Relaxed structures from a DFT study of interstitial Mo in AlF3 (R-3c)

They can include metastable forms and reference structures, such as a clean host or a free molecule. Learned potentials proposed many of the starting structures, and made any amorphous part.

A periodic cell (Al16F48Mo, charge +4, atomic moments summing to 1.9 μB), relaxed in r2SCAN:
65
Lattice="-4.884 -8.4593 0 -9.768 0 0 -4.884 -2.8198 -8.323" pbc="T T T"
F -6.89 -5.538 -7.392
F -14.143 -9.953 -7.33
F -11.139 -8.117 -7.31
F -8.664 -7.428 -7.266
F -11.814 -5.629 -7.275
F -8.921 -3.978 -7.33
F -11.261 -3.084 -7.33
F -6.421 -3.144 -7.27
F -9.368 -9.953 -7.245
F -13.825 -4.149 -7.179
F -15.808 -7.734 -7.11
F -13.54 -7.415 -7.095
Mo -14.834 -5.892 -6.661
Al -9.763 -8.499 -6.207
Al -12.051 -4.177 -6.242
Al -7.585 -4.043 -6.232
Al -14.549 -8.81 -6.148
F -5.92 -4.626 -5.338
F -15.702 -9.651 -5.23
F -10.829 -9.54 -5.197
F -8.313 -8.85 -5.233
F -10.167 -7.053 -5.222
F -13.356 -5.474 -5.244
F -8.331 -5.266 -5.207
F -10.767 -4.577 -5.165
F -12.692 -2.919 -5.189
F -7.907 -2.714 -5.19
F -13.244 -8.747 -5.04
F -15.119 -7.008 -5.037
Al -9.792 -5.689 -4.118
Al -7.298 -1.415 -4.069
Al -2.498 -1.434 -4.13
Al -4.86 -5.689 -3.732
F -6.891 -8.433 -3.171
F -6.327 -2.629 -3.208
F -8.805 -6.755 -3.101
F -11.285 -6.029 -3.141
F -9.368 -4.269 -3.079
F -4.339 -4.201 -3.106
F -11.238 -2.484 -3.102
F -3.943 -1.693 -3.137
F -11.703 -8.54 -3.015
F -13.667 -6.88 -2.998
F -6.407 -5.877 -3.046
F -8.726 -1.769 -3.014
Al -7.411 -7.09 -2.067
Al -9.801 -2.847 -2.096
Al -4.928 -2.747 -2.123
Al -12.163 -7.15 -2.021
F -8.337 -8.236 -1.059
F -5.918 -7.356 -1.093
F -5.853 -3.912 -1.109
F -5.471 -1.402 -1.098
F -10.733 -7.297 -0.999
F -12.694 -5.722 -1.026
F -7.802 -5.685 -0.965
F -10.867 -3.922 -1.026
F -3.52 -3.054 -1.048
F -10.237 -1.463 -0.95
F -13.201 -8.214 -0.937
F -8.46 -3.242 -0.864
Al -2.622 -4.248 -0.187
Al -4.983 -8.396 -0.056
Al -7.197 -4.27 -0.069
Al -4.927 -0.045 -0.102

A periodic cell (Al16F48Mo, charge +4, atomic moments summing to 1.9 μB), relaxed in r2SCAN:
65
Lattice="-4.884 -8.4593 0 -9.768 0 0 -4.884 -2.8198 -8.323" pbc="T T T"
F -13.75 -3.935 -7.393
F -9.279 -9.885 -7.328
F -14.185 -9.845 -7.296
F -11.22 -8.165 -7.308
F -16.062 -8.115 -7.291
F -13.62 -7.289 -7.323
F -8.779 -7.341 -7.267
F -11.792 -5.601 -7.296
F -6.911 -5.635 -7.306
F -6.32 -3.055 -7.329
F -8.771 -3.744 -7.08
F -11.011 -3.195 -6.916
Al -7.13 -4.222 -6.366
Al -9.771 -8.497 -6.329
Al -14.577 -8.333 -6.321
Al -12.503 -4.341 -6.293
F -15.553 -9.763 -5.268
F -8.307 -8.766 -5.263
F -13.406 -5.392 -5.267
F -8.736 -5.096 -5.254
F -10.738 -9.574 -5.222
F -13.206 -8.781 -5.205
F -15.15 -7.133 -5.152
F -10.281 -7.136 -5.202
Mo -9.821 -3.204 -5.171
F -12.726 -2.845 -5.248
F -7.803 -2.744 -5.2
F -6.012 -4.583 -5.137
F -11.089 -4.702 -5.037
Al -7.483 -9.847 -4.188
Al -12.1 -9.711 -4.095
Al -4.95 -5.689 -4.094
Al -9.839 -5.979 -4.022
F -11.026 -2.661 -3.464
F -9.291 -4.163 -3.286
F -8.771 -1.752 -3.173
F -6.838 -8.562 -3.149
F -11.694 -8.341 -3.108
F -8.73 -6.882 -3.113
F -13.651 -6.725 -3.11
F -6.399 -5.989 -3.141
F -4.493 -4.235 -3.146
F -6.326 -2.407 -3.079
F -3.876 -1.762 -3.085
F -11.172 -5.932 -2.945
Al -7.264 -7.09 -2.07
Al -4.891 -2.849 -2.055
Al -12.278 -7.033 -2.011
Al -9.716 -2.769 -1.955
F -13.198 -8.227 -1.081
F -5.821 -7.316 -1.095
F -7.79 -5.669 -1.069
F -10.789 -3.885 -1.117
F -8.283 -3.145 -1.07
F -3.43 -3.15 -1.053
F -10.302 -1.362 -1.115
F -8.235 -8.196 -1.031
F -12.715 -5.665 -0.986
F -5.87 -3.922 -1.042
F -10.841 -7.38 -0.938
F -5.28 -1.414 -0.923
Al -9.705 -8.384 -0.117
Al -4.884 -8.4 -0.084
Al -7.284 -4.262 -0.04
Al -2.471 -4.256 -0.019

A periodic cell (Al16F48Mo, atomic moments summing to 1.8 μB), relaxed in r2SCAN:
65
Lattice="-4.884 -8.4593 0 -9.768 0 0 -4.884 -2.8198 -8.323" pbc="T T T"
Al -7.366 -7.074 -8.292
Al -12.149 -7.062 -8.248
Al -9.7 -2.895 -8.238
F -13.576 -3.941 -7.453
F -9.221 -9.964 -7.256
F -16.036 -8.162 -7.331
F -11.151 -8.213 -7.286
F -8.758 -7.473 -7.302
F -13.614 -7.447 -7.283
F -11.204 -3.189 -7.298
F -14.157 -9.936 -7.186
F -6.937 -5.708 -7.201
F -8.795 -4.007 -7.222
F -6.254 -3.252 -7.229
F -11.762 -5.704 -7.138
Al -9.694 -8.6 -6.263
Al -12.295 -4.19 -6.277
Al -14.621 -8.493 -6.215
Al -7.411 -4.281 -6.157
F -10.06 -7.213 -5.304
F -13.535 -5.091 -5.348
F -15.624 -9.569 -5.194
F -10.723 -9.64 -5.223
F -13.172 -8.777 -5.185
F -8.257 -8.827 -5.18
F -15.103 -7.066 -5.231
F -10.877 -4.39 -5.224
F -12.685 -2.774 -5.244
F -7.802 -2.798 -5.193
F -8.547 -5.299 -5.135
F -6.092 -4.588 -5.05
Al -10.269 -5.783 -4.379
F -11.976 -6.408 -4.293
Al -4.993 -5.651 -4.154
Al -7.278 -1.413 -4.167
Al -12.16 -1.453 -4.145
F -11.69 -8.518 -3.102
F -13.891 -6.754 -3.06
F -6.424 -6.047 -3.11
F -4.502 -4.273 -3.078
F -11.126 -2.546 -3.133
F -6.306 -2.507 -3.105
F -3.82 -1.792 -3.103
F -8.719 -1.602 -3.092
F -6.746 -8.584 -3.041
F -8.713 -7.132 -2.887
F -9.077 -4.041 -2.949
Al -12.222 -6.916 -2.419
Al -4.868 -2.829 -2.068
Al -9.663 -2.666 -2.064
Al -7.201 -7.206 -1.998
Mo -9.921 -5.719 -1.969
F -13.158 -8.057 -1.118
F -12.692 -5.587 -1.075
F -10.233 -1.361 -1.056
F -5.793 -7.338 -0.967
F -7.66 -5.69 -0.986
F -10.752 -3.889 -1.037
F -5.88 -3.869 -0.987
F -3.427 -3.138 -1.013
F -5.254 -1.414 -1.037
F -10.615 -7.416 -0.898
F -8.317 -3.092 -0.887
F -8.144 -8.225 -0.822
Al -14.57 -8.456 -0.031

A periodic cell (Al16F48Mo, charge -1, atomic moments summing to 1 μB), relaxed in r2SCAN:
65
Lattice="-4.884 -8.4593 0 -9.768 0 0 -4.884 -2.8198 -8.323" pbc="T T T"
Al -12.2 -6.931 -8.29
Al -9.777 -2.821 -8.273
F -6.813 -5.551 -7.389
F -14.204 -9.81 -7.309
F -9.292 -9.828 -7.322
F -16.056 -8.07 -7.288
F -11.18 -8.087 -7.331
F -8.72 -7.337 -7.271
F -11.688 -5.555 -7.343
F -13.61 -3.838 -7.285
F -13.614 -7.269 -7.201
F -8.738 -3.852 -7.246
F -11.187 -3.09 -7.249
F -6.295 -3.03 -7.238
Al -9.764 -8.468 -6.306
Al -14.629 -8.417 -6.251
Al -7.225 -4.163 -6.291
Al -12.122 -4.228 -6.226
F -15.64 -9.549 -5.255
F -8.314 -8.836 -5.286
F -10.277 -7.077 -5.329
F -13.131 -5.367 -5.283
F -8.067 -5.262 -5.304
F -5.723 -4.495 -5.27
F -10.775 -9.517 -5.214
F -13.2 -8.776 -5.222
F -15.066 -7.032 -5.202
F -10.765 -4.61 -5.215
F -12.647 -2.85 -5.212
F -7.72 -2.788 -5.179
Al -12.219 -9.836 -4.153
Al -14.498 -5.609 -4.22
Al -12.202 -1.459 -4.235
Al -9.772 -6.292 -3.85
F -6.877 -8.548 -3.202
F -13.549 -6.74 -3.186
F -4.305 -4.173 -3.17
F -9.488 -3.878 -3.204
F -3.858 -1.792 -3.164
F -11.836 -8.471 -3.085
F -9.508 -7.99 -3.137
F -5.941 -5.92 -3.054
Mo -7.848 -5.125 -3.13
F -6.322 -2.496 -3.129
F -11.27 -2.41 -3.067
F -8.787 -1.589 -3.087
F -11.295 -5.993 -3.047
Al -7.914 -7.38 -2.42
Al -4.849 -2.811 -2.102
Al -12.258 -7.07 -2.018
Al -9.817 -2.674 -2.035
F -10.77 -3.882 -1.061
F -5.875 -3.851 -1.075
F -13.234 -8.156 -1.04
F -10.821 -7.389 -0.969
F -5.926 -7.397 -1.037
F -12.665 -5.636 -0.995
F -7.838 -5.391 -0.959
F -3.441 -3.132 -1.035
F -8.354 -2.978 -0.988
F -10.285 -1.373 -0.965
F -5.302 -1.406 -1.035
F -8.325 -8.216 -0.939
Al -4.923 -8.384 -0.028
Al -12.185 -4.19 -0.006

A periodic cell (Al16F48Mo, charge -1, atomic moments summing to 0.9 μB), relaxed in r2SCAN:
65
Lattice="-4.884 -8.4593 0 -9.768 0 0 -4.884 -2.8198 -8.323" pbc="T T T"
Al -12.205 -7.038 -8.277
Al -9.804 -2.9 -8.291
Al -4.96 -2.913 -8.299
Al -7.398 -7.056 -8.244
F -6.433 -3.374 -7.511
F -8.807 -4.064 -7.383
F -13.696 -7.441 -7.321
F -8.831 -7.377 -7.277
F -6.885 -5.671 -7.291
F -11.277 -3.219 -7.299
F -14.265 -9.943 -7.248
F -16.132 -8.186 -7.248
F -11.248 -8.109 -7.19
F -11.827 -5.663 -7.21
F -13.76 -3.973 -7.24
F -9.552 -9.928 -7.124
Al -14.676 -8.498 -6.227
Al -12.341 -4.251 -6.22
Al -7.397 -4.189 -6.188
Al -9.768 -8.333 -6.126
F -7.07 -2.437 -5.541
F -10.121 -6.804 -5.252
F -8.032 -5.664 -5.277
F -15.647 -9.59 -5.197
F -8.25 -8.755 -5.207
F -13.211 -8.749 -5.209
F -15.136 -7.088 -5.207
F -13.327 -5.354 -5.17
F -11.017 -4.531 -5.159
F -5.908 -4.546 -5.179
F -12.757 -2.792 -5.244
F -8.883 -3.592 -5.127
F -10.62 -9.144 -4.836
Al -9.504 -5.103 -4.404
Al -12.132 -9.799 -4.178
Al -12.208 -1.45 -4.168
Al -4.985 -5.684 -4.143
F -8.707 -1.829 -3.287
F -11.214 -2.542 -3.175
F -6.783 -8.578 -3.072
F -6.418 -6.035 -3.113
F -4.518 -4.294 -3.084
F -6.308 -2.489 -3.122
F -3.861 -1.784 -3.105
F -11.962 -8.487 -2.96
F -8.766 -7.138 -2.975
F -13.886 -6.825 -3.023
F -11.635 -5.953 -3.021
Al -9.645 -2.965 -2.269
Al -7.286 -7.205 -2.06
Mo -9.797 -5.483 -2.087
Al -4.899 -2.851 -2.08
Al -12.43 -7.079 -1.988
F -10.089 -1.469 -1.177
F -5.351 -1.421 -1.081
F -10.834 -7.421 -0.994
F -5.868 -7.401 -1.018
F -7.743 -5.678 -1.023
F -10.889 -3.96 -0.961
F -5.885 -3.922 -0.996
F -3.491 -3.19 -1.032
F -8.246 -3.077 -0.951
F -13.249 -8.151 -0.86
F -8.291 -8.182 -0.901
F -12.796 -5.705 -0.88

A periodic cell (Al16F48Mo, charge +4, net moment 2 μB), relaxed in HSE06:
65
Lattice="-4.884 -8.4593 0 -9.768 0 0 -4.884 -2.8198 -8.323" pbc="T T T"
Al -14.72 -11.237 -8.303
Al -9.752 -11.202 -8.307
Al -17.083 -7.096 -8.306
Al -12.175 -6.928 -8.28
F -13.62 -7.505 -7.463
F -11.207 -8.139 -7.398
F -9.316 -9.841 -7.296
F -16.079 -8.149 -7.312
F -6.818 -5.66 -7.255
F -11.785 -5.581 -7.257
F -8.84 -3.95 -7.277
F -11.252 -3.109 -7.32
F -6.36 -3.018 -7.261
F -14.213 -9.941 -7.185
F -8.749 -7.339 -7.23
F -13.713 -3.876 -7.239
Al -7.332 -4.21 -6.528
Al -14.662 -8.46 -6.301
Al -9.79 -8.485 -6.29
Al -12.202 -4.146 -6.278
F -14.957 -6.931 -5.339
F -10.87 -9.597 -5.213
F -15.677 -9.418 -5.178
F -8.425 -8.79 -5.166
F -13.232 -8.732 -5.215
F -10.361 -7.131 -5.247
F -13.085 -5.256 -5.178
F -10.705 -4.563 -5.219
F -12.608 -2.803 -5.212
F -8.279 -5.386 -5.069
F -5.999 -4.468 -5.081
F -7.815 -3.038 -5.012
Al -7.342 -9.861 -4.208
Al -10.015 -5.815 -4.216
Al -14.375 -5.743 -4.191
Al -12.244 -9.623 -4.122
Mo -7.356 -4.375 -3.563
F -6.319 -6.047 -3.35
F -3.9 -1.819 -3.16
F -6.957 -8.48 -3.105
F -13.627 -6.825 -3.088
F -8.821 -6.698 -3.141
F -11.287 -5.911 -3.065
F -4.577 -4.309 -3.087
F -9.254 -4.184 -3.142
F -6.433 -2.614 -3.061
F -11.169 -2.451 -3.138
F -8.735 -1.715 -3.108
F -11.681 -8.413 -3.035
Al -7.384 -7.188 -2.053
Al -12.211 -7.035 -1.961
Al -4.744 -2.784 -1.977
Al -9.869 -2.65 -1.966
F -7.593 -5.323 -1.616
F -5.927 -7.285 -1.067
F -10.763 -3.875 -1.054
F -8.343 -3.077 -1.066
F -5.282 -1.339 -1.094
F -13.211 -8.151 -1.017
F -10.757 -7.283 -0.992
F -12.715 -5.619 -1.026
F -5.852 -3.788 -1.003
F -3.362 -3.113 -0.988
F -10.307 -1.294 -0.984
F -8.356 -8.035 -0.932

A periodic cell (Al16F48Mo, charge +3, net moment 3 μB), relaxed in HSE06:
65
Lattice="-4.884 -8.4593 0 -9.768 0 0 -4.884 -2.8198 -8.323" pbc="T T T"
Al -12.207 -7.05 -8.317
F -14.205 -9.907 -7.252
F -9.308 -9.86 -7.311
F -16.091 -8.158 -7.313
F -11.178 -8.123 -7.332
F -13.653 -7.405 -7.335
F -8.733 -7.352 -7.252
F -6.811 -5.673 -7.319
F -11.794 -5.62 -7.334
F -8.829 -3.952 -7.322
F -13.684 -3.89 -7.251
F -11.226 -3.132 -7.314
F -6.332 -3.067 -7.321
Al -7.325 -4.23 -6.57
Al -14.675 -8.458 -6.291
Al -9.753 -8.482 -6.29
Al -12.193 -4.207 -6.291
F -10.828 -9.556 -5.238
F -15.655 -9.483 -5.2
F -8.374 -8.819 -5.201
F -13.237 -8.708 -5.217
F -10.254 -7.111 -5.218
F -15.068 -6.989 -5.239
F -13.127 -5.327 -5.215
F -8.275 -5.322 -5.195
F -10.725 -4.601 -5.24
F -5.9 -4.506 -5.193
F -7.795 -2.857 -5.194
F -12.59 -2.845 -5.2
Al -17.091 -9.869 -4.198
Al -12.227 -9.64 -4.178
Al -9.955 -5.77 -4.178
Al -14.44 -5.737 -4.178
Mo -7.323 -4.23 -3.759
F -8.758 -6.652 -3.154
F -4.507 -4.261 -3.152
F -8.705 -1.776 -3.153
F -11.702 -8.41 -3.085
F -6.939 -8.443 -3.135
F -13.64 -6.81 -3.086
F -11.285 -5.932 -3.088
F -6.32 -5.946 -3.142
F -9.312 -4.244 -3.141
F -11.165 -2.456 -3.134
F -6.342 -2.502 -3.139
F -3.869 -1.79 -3.136
Al -7.356 -7.146 -2.017
Al -12.208 -7.049 -2
Al -4.78 -2.799 -2.016
Al -9.833 -2.742 -2.017
F -5.864 -7.384 -1.08
F -7.72 -5.629 -1.121
F -10.784 -3.916 -1.08
F -5.91 -3.874 -1.119
F -8.335 -3.186 -1.123
F -5.323 -1.388 -1.08
F -13.165 -8.18 -1.031
F -8.351 -8.158 -1.009
F -10.748 -7.31 -1.033
F -12.709 -5.652 -1.035
F -3.404 -3.153 -1.009
F -10.211 -1.374 -1.009
Al -14.597 -8.423 -0.013
Al -9.824 -8.431 -0.014
Al -12.202 -4.293 -0.013

A periodic cell (Al16F48Mo, charge +2, net moment 2 μB), relaxed in HSE06:
65
Lattice="-4.884 -8.4593 0 -9.768 0 0 -4.884 -2.8198 -8.323" pbc="T T T"
F -9.327 -9.859 -7.317
F -16.081 -8.141 -7.318
F -11.183 -8.124 -7.338
F -13.65 -7.4 -7.339
F -6.797 -5.683 -7.318
F -11.79 -5.626 -7.337
F -8.845 -3.959 -7.319
F -11.217 -3.149 -7.319
F -6.33 -3.05 -7.319
F -14.219 -9.893 -7.243
F -8.741 -7.37 -7.245
F -13.664 -3.887 -7.244
Al -7.325 -4.231 -6.602
Al -9.784 -8.485 -6.273
Al -14.663 -8.43 -6.273
Al -12.176 -4.232 -6.274
F -10.843 -9.562 -5.244
F -15.659 -9.462 -5.198
F -8.391 -8.832 -5.199
F -13.235 -8.597 -5.175
F -10.352 -7.165 -5.176
F -15.065 -6.972 -5.246
F -8.423 -5.63 -5.152
F -13.033 -5.384 -5.174
F -10.712 -4.611 -5.246
F -12.571 -2.851 -5.2
F -7.987 -2.576 -5.15
F -5.558 -4.48 -5.149
Al -17.091 -9.869 -4.195
Al -12.262 -9.64 -4.169
Al -9.937 -5.801 -4.17
Al -14.422 -5.707 -4.169
Mo -7.324 -4.229 -4.128
F -6.373 -5.916 -3.23
F -9.26 -4.21 -3.23
F -6.338 -2.563 -3.229
F -11.682 -8.414 -3.075
F -6.963 -8.436 -3.142
F -13.652 -6.823 -3.076
F -11.29 -5.913 -3.077
F -11.146 -2.44 -3.142
F -3.862 -1.815 -3.143
F -8.851 -6.712 -3.033
F -4.408 -4.312 -3.03
F -8.711 -1.664 -3.032
Al -7.362 -7.106 -2.043
Al -12.208 -7.049 -2.012
Al -9.795 -2.757 -2.043
Al -4.811 -2.825 -2.042
F -5.852 -7.394 -1.117
F -7.704 -5.639 -1.092
F -10.799 -3.922 -1.117
F -5.911 -3.853 -1.09
F -8.354 -3.194 -1.092
F -5.319 -1.372 -1.118
F -13.157 -8.178 -1.021
F -8.32 -8.149 -0.977
F -10.755 -7.307 -1.022
F -12.71 -5.661 -1.024
F -3.429 -3.132 -0.977
F -10.22 -1.406 -0.978
Al -14.597 -8.433 -0.02
Al -9.816 -8.426 -0.021
Al -12.21 -4.289 -0.021
Al -7.323 -4.229 -0.013

A periodic cell (Al16F48Mo, charge +1, net moment 1 μB), relaxed in HSE06:
65
Lattice="-4.884 -8.4593 0 -9.768 0 0 -4.884 -2.8198 -8.323" pbc="T T T"
F -6.797 -5.681 -7.353
F -6.319 -3.054 -7.352
F -14.217 -9.872 -7.253
F -9.336 -9.862 -7.315
F -16.08 -8.134 -7.318
F -11.19 -8.123 -7.345
F -13.648 -7.394 -7.344
F -11.783 -5.631 -7.344
F -13.634 -3.886 -7.259
F -8.798 -3.948 -7.347
F -11.189 -3.161 -7.308
F -8.752 -7.387 -7.249
Al -7.283 -4.235 -6.548
Al -9.807 -8.487 -6.261
Al -14.655 -8.418 -6.267
Al -12.162 -4.246 -6.265
F -10.874 -9.572 -5.263
F -15.067 -6.96 -5.264
F -10.707 -4.62 -5.251
F -15.667 -9.454 -5.206
F -8.404 -8.842 -5.201
F -13.237 -8.562 -5.158
F -10.388 -7.182 -5.155
F -13.002 -5.408 -5.165
F -12.562 -2.852 -5.205
F -8.46 -5.736 -5.135
F -5.437 -4.429 -5.147
F -8.128 -2.506 -5.096
Al -17.093 -9.868 -4.198
Al -12.289 -9.674 -4.157
Al -9.909 -5.798 -4.154
Al -14.441 -5.682 -4.177
Mo -7.327 -4.236 -4.172
F -6.963 -8.44 -3.153
F -6.342 -5.959 -3.227
F -9.329 -4.208 -3.216
F -6.316 -2.515 -3.218
F -11.693 -8.419 -3.08
F -13.647 -6.807 -3.083
F -11.284 -5.921 -3.073
F -11.158 -2.428 -3.144
F -3.855 -1.809 -3.147
F -8.878 -6.752 -2.994
F -4.382 -4.314 -3.001
F -8.735 -1.606 -2.972
Al -7.348 -7.084 -2.072
Al -9.787 -2.777 -2.069
Al -4.836 -2.82 -2.068
Al -12.205 -7.053 -2.024
F -5.843 -7.4 -1.131
F -7.697 -5.639 -1.09
F -10.811 -3.923 -1.125
F -5.915 -3.85 -1.09
F -8.359 -3.2 -1.085
F -5.305 -1.368 -1.117
F -13.161 -8.167 -1.019
F -8.301 -8.13 -0.985
F -10.759 -7.327 -1.015
F -12.698 -5.667 -1.018
F -3.452 -3.138 -0.985
F -10.214 -1.427 -0.975
Al -14.603 -8.444 -0.025
Al -9.783 -8.432 -0.015
Al -12.218 -4.277 -0.021
Al -7.324 -4.229 -0.025

A periodic cell (Al16F48Mo, charge -1, net moment 1 μB), relaxed in HSE06:
65
Lattice="-4.884 -8.4593 0 -9.768 0 0 -4.884 -2.8198 -8.323" pbc="T T T"
Al -14.579 -11.218 -8.272
Al -9.735 -11.221 -8.274
Al -17.036 -6.985 -8.294
Al -12.069 -7.064 -8.229
F -14.208 -9.789 -7.279
F -9.216 -9.812 -7.319
F -16.014 -8.059 -7.34
F -13.564 -7.347 -7.27
F -13.543 -3.83 -7.284
F -8.649 -3.841 -7.293
F -11.124 -3.167 -7.282
F -6.235 -3.117 -7.262
F -11.133 -8.124 -7.204
F -8.682 -7.363 -7.244
F -11.71 -5.613 -7.241
F -6.834 -5.616 -7.219
Al -14.637 -8.353 -6.266
Al -12.137 -4.187 -6.211
Al -7.216 -4.197 -6.216
Al -9.714 -8.464 -6.147
F -10.572 -9.517 -5.174
F -15.774 -9.193 -5.19
F -13.269 -8.759 -5.246
F -10.084 -6.986 -5.165
F -14.999 -6.928 -5.239
F -13.164 -5.241 -5.201
F -8.265 -5.201 -5.155
F -10.796 -4.669 -5.181
F -5.775 -4.56 -5.18
F -7.361 -2.786 -5.246
F -12.54 -2.744 -5.215
F -8.264 -8.684 -5.136
F -9.662 -2.639 -5.021
Al -8.415 -1.786 -4.256
Al -7.317 -9.796 -4.138
Al -14.556 -5.599 -4.136
Al -9.7 -5.589 -4.132
F -13.554 -6.692 -3.129
F -8.675 -6.65 -3.086
F -6.215 -5.95 -3.091
F -11.134 -5.85 -3.063
F -11.274 -2.414 -3.056
F -3.852 -1.737 -3.105
F -6.886 -8.427 -3.031
F -11.556 -8.259 -3.013
F -9.339 -4.258 -3.015
F -4.227 -4.284 -3.036
F -6.16 -2.84 -2.997
Al -7.258 -6.996 -2.052
Al -12.113 -6.919 -2.074
Al -9.757 -2.683 -2.126
Mo -7.493 -1.517 -2.107
Al -4.736 -2.875 -2.043
F -13.198 -8.092 -1.076
F -8.303 -8.038 -1.009
F -5.834 -7.333 -1.009
F -12.609 -5.562 -1.026
F -7.628 -5.6 -1.002
F -10.727 -3.797 -1.014
F -3.345 -3.05 -0.972
F -5.249 -1.361 -1.045
F -10.761 -7.299 -0.918
F -5.69 -3.912 -0.871
F -8.204 -3.201 -0.909
F -10.254 -1.37 -0.889

A periodic cell (Al16F48Mo, charge -2, net moment 2 μB), relaxed in HSE06:
65
Lattice="-4.884 -8.4593 0 -9.768 0 0 -4.884 -2.8198 -8.323" pbc="T T T"
Al -7.354 -7.084 -8.274
Al -12.242 -7.043 -8.285
F -11.098 -3.261 -7.412
F -13.605 -3.925 -7.251
F -14.316 -9.867 -7.191
F -9.381 -9.875 -7.173
F -16.12 -8.102 -7.209
F -11.25 -8.129 -7.218
F -13.669 -7.44 -7.25
F -8.772 -7.42 -7.201
F -11.823 -5.716 -7.172
F -6.908 -5.654 -7.235
F -8.807 -4.14 -7.115
F -6.524 -3.067 -6.872
Al -12.228 -4.182 -6.305
Al -14.693 -8.474 -6.183
Al -9.832 -8.488 -6.169
Al -7.412 -4.309 -6.035
F -12.47 -2.753 -5.293
F -10.914 -9.558 -5.178
F -15.689 -9.508 -5.166
F -10.271 -7.086 -5.153
F -15.035 -7.002 -5.221
F -10.749 -4.607 -5.224
F -13.271 -8.831 -5.134
F -8.446 -8.842 -5.145
F -8.317 -5.485 -5.08
F -13.218 -5.209 -5.092
F -5.933 -4.582 -5.093
F -7.973 -2.932 -4.99
Al -9.827 -5.669 -4.14
Al -4.89 -5.655 -4.113
Al -7.409 -1.466 -4.099
Al -2.491 -1.418 -4.035
F -4.217 -2.116 -3.591
F -6.89 -8.178 -3.516
F -11.057 -2.666 -3.314
F -13.619 -6.782 -3.167
F -11.783 -8.493 -3.108
F -11.277 -5.947 -3.148
F -6.393 -5.929 -3.145
F -9.302 -4.315 -3.081
F -6.478 -2.583 -3.07
F -8.915 -6.754 -3.047
F -4.507 -4.365 -2.969
F -8.798 -1.712 -3.014
F -2.762 -1.362 -2.192
Al -12.185 -7.061 -2.098
Al -7.396 -7.034 -2.088
Al -9.787 -2.909 -2.073
Al -4.936 -2.851 -2.129
F -5.245 -1.368 -1.226
F -13.25 -8.068 -1.088
F -10.754 -7.376 -1.097
F -7.777 -5.543 -1.068
F -5.079 -5.982 -1.031
F -12.498 -5.693 -0.991
F -10.828 -3.997 -1.049
F -5.972 -3.715 -0.952
F -3.541 -3.275 -0.978
F -8.378 -3.194 -1.001
F -10.247 -1.67 -0.993
Al -5.063 -7.553 -0.457
Mo -2.223 -0.456 -0.517
Al -9.625 -8.397 -0.102

A periodic cell (Al16F48Mo, charge -3, net moment 1 μB), relaxed in HSE06:
65
Lattice="-4.884 -8.4593 0 -9.768 0 0 -4.884 -2.8198 -8.323" pbc="T T T"
Al -14.53 -11.2 -8.285
Al -16.968 -6.943 -8.321
Al -12.04 -7.113 -8.245
F -15.887 -8.022 -7.398
F -14.139 -9.781 -7.291
F -8.586 -7.56 -7.342
F -8.57 -3.786 -7.304
F -11.088 -3.165 -7.295
F -6.087 -3.236 -7.313
F -11.092 -8.173 -7.242
F -11.63 -5.652 -7.241
F -6.824 -5.657 -7.171
F -9.342 -9.97 -7.14
F -13.448 -7.391 -7.143
F -13.496 -3.926 -7.145
Al -7.132 -4.157 -6.25
Al -9.72 -8.542 -6.169
Al -14.586 -8.394 -6.23
Al -12.076 -4.23 -6.2
F -15.827 -9.25 -5.312
F -9.954 -6.955 -5.324
F -8.178 -5.229 -5.258
F -14.959 -6.968 -5.187
F -10.748 -4.706 -5.194
F -5.713 -4.574 -5.188
F -12.563 -2.771 -5.247
F -7.337 -2.81 -5.179
F -9.673 -2.693 -5.185
F -13.33 -8.891 -5.125
F -8.286 -8.72 -5.148
F -13.085 -5.293 -5.129
F -10.655 -9.358 -5.046
Al -7.34 -9.825 -4.185
Al -9.576 -5.622 -4.185
Al -14.522 -5.593 -4.115
Al -8.575 -1.991 -4.122
F -6.814 -8.408 -3.172
F -8.574 -6.747 -3.178
F -11.018 -6.054 -3.204
F -9.165 -4.342 -3.165
F -11.315 -2.526 -3.24
F -6.193 -5.933 -3.098
F -4.316 -4.183 -3.082
F -3.85 -1.704 -3.096
F -13.535 -6.604 -3.049
F -6.232 -2.575 -2.859
F -11.818 -8.374 -2.837
Al -7.189 -7.047 -2.066
Al -12.039 -6.882 -2.043
Al -4.786 -2.803 -2.016
Mo -7.961 -1.53 -1.86
Al -10.251 -2.024 -1.843
F -12.341 -5.316 -1.269
F -8.309 -7.994 -1.058
F -1.878 -1.338 -1.141
F -5.77 -7.334 -1.035
F -10.596 -7.241 -0.982
F -7.595 -5.681 -0.987
F -10.692 -3.597 -0.969
F -5.214 -1.346 -0.973
F -5.695 -3.959 -0.913
F -8.175 -3.358 -0.884
F -3.465 -3.112 -0.904
F -12.953 -7.487 -0.672
Al -9.512 -0.082 -0.141
